Relaxed structures: ZnZrO3

In ZnZrO3, every Zr atom was replaced by Ti or Hf. Each began in the structure of ZnZrO3, and the atoms and the lattice relaxed within its symmetry.

ZnHfO3 (R3c), relaxed in PBEsol (Quantum ESPRESSO):
{"group": "R3c", "cell": {"a": 5.274, "c": 14.298}, "sites": [["Hf", "6a", 0, 0, 0.3512], ["O", "18b", 0.0335, 0.3532, 0.422], ["Zn", "6a", 0, 0, 0.1328]]}

ZnTiO3 (R3c), held on the lattice of ZnZrO3, relaxed in PBEsol (Quantum ESPRESSO):
{"group": "R3c", "cell": {"a": 5.289, "c": 14.338}, "sites": [["O", "18b", 0.0414, 0.3363, 0.4168], ["Ti", "6a", 0, 0, 0.3606], ["Zn", "6a", 0, 0, 0.1391]]}
